Relaxed structures: BaRh2As2

The amount of Ru in BaRh2As2 was varied, by putting it in place of one Rh atom in cells of 25 and 10 atoms. In each cell the atoms and the lattice relaxed.

BaRh2As2 (I4/mmm), relaxed in AM05 (SIESTA):
{"group": "I4/mmm", "cell": {"a": 4.048, "c": 12.758}, "sites": [["As", "4e", 0, 0, 0.3593], ["Ba", "2a", 0, 0, 0], ["Rh", "4d", 0, 0.5, 0.25]]}

Ru substituting for Rh in BaRh2As2 (I4/mmm), 10% Ru, relaxed in r2SCAN (VASP):
{"group": "I-4", "cell": {"a": 9.083, "c": 12.989}, "sites": [["As", "4e", 0, 0, 0.3549], ["As", "8g", 0.0984, 0.7005, 0.1447], ["As", "8g", 0.0989, 0.6962, 0.8541], ["Ba", "2a", 0, 0, 0], ["Ba", "8g", 0.1006, 0.7004, 0.4987], ["Rh", "2c", 0, 0.5, 0.25], ["Rh", "8g", 0.1001, 0.1983, 0.7504], ["Rh", "8g", 0.1012, 0.2005, 0.2509], ["Ru", "2d", 0, 0.5, 0.75]]}

Ru substituting for Rh in BaRh2As2 (I4/mmm), 10% Ru, relaxed in PBEsol (VASP):
{"group": "I-4", "cell": {"a": 9.006, "c": 12.761}, "sites": [["As", "4e", 0, 0, 0.3573], ["As", "8g", 0.0985, 0.7004, 0.1423], ["As", "8g", 0.0992, 0.6966, 0.8565], ["Ba", "2a", 0, 0, 0], ["Ba", "8g", 0.1007, 0.7004, 0.499], ["Rh", "2c", 0, 0.5, 0.25], ["Rh", "8g", 0.1, 0.1982, 0.7504], ["Rh", "8g", 0.1012, 0.2007, 0.2508], ["Ru", "2d", 0, 0.5, 0.75]]}

Ru substituting for Rh in BaRh2As2 (I4/mmm), 25% Ru, relaxed in r2SCAN (VASP):
10
Lattice="-4.0783 4.0783 0 -4.078 -4.078 0 2.039 2.039 6.4557" pbc="T T T"
Ba -4.065 -0.013 0
Ba -0.013 0.013 0
As -6.079 2.037 1.889
As -2.078 2.041 1.889
Rh -2.039 0 3.228
Ru -4.078 2.039 3.228
Rh 0 2.039 3.228
Rh -2.039 4.078 3.228
As -4.08 0.039 4.566
As -4.077 4.04 4.566

Ru substituting for Rh in BaRh2As2 (I4/mmm), 25% Ru, relaxed in PBEsol (VASP):
10
Lattice="-4.0457 4.0457 0 -4.0458 -4.0458 0 2.0229 2.0229 6.3347" pbc="T T T"
Ba -4.031 -0.015 0
Ba -0.015 0.015 0
As -6.035 2.021 1.821
As -2.057 2.025 1.821
Rh -2.023 0 3.167
Ru -4.046 2.023 3.167
Rh 0 2.023 3.167
Rh -2.023 4.046 3.167
As -4.048 0.034 4.514
As -4.043 4.012 4.514

Ru substituting for Rh in BaRh2As2 (I4/mmm), 25% Ru, relaxed in AM05 (SIESTA):
10
Lattice="-4.0697 4.0697 0 -4.0707 -4.0707 0 2.0353 2.0353 6.3254" pbc="T T T"
Ba -4.056 -0.015 0
Ba -0.014 0.014 0
As -6.07 2.032 1.799
As -2.07 2.037 1.799
Rh -2.035 0 3.163
Ru -4.07 2.035 3.163
Rh 0 2.035 3.163
Rh -2.035 4.07 3.163
As -4.073 0.035 4.527
As -4.067 4.035 4.527
